Relaxed structures: Fe3CoAl4

Superlattices of Fe3CoAl4 and Fe3CoIn4 were built with (001) interfaces. Each has n planes of Al and then n of In, and n was varied. Each stands free: its atoms and lattice relaxed, so the two kinds of layer share one in-plane lattice. The two pure crystals are given unstrained, in the same structure.

Fe3CoAl4 (P4/mmm), spin-polarized, relaxed in PBEsol (VASP):
{"group": "P4/mmm", "cell": {"a": 2.838, "c": 11.369}, "sites": [["Al", "2h", 0.5, 0.5, 0.1254], ["Al", "2h", 0.5, 0.5, 0.3749], ["Co", "1b", 0, 0, 0.5], ["Fe", "1a", 0, 0, 0], ["Fe", "2g", 0, 0, 0.25]]}
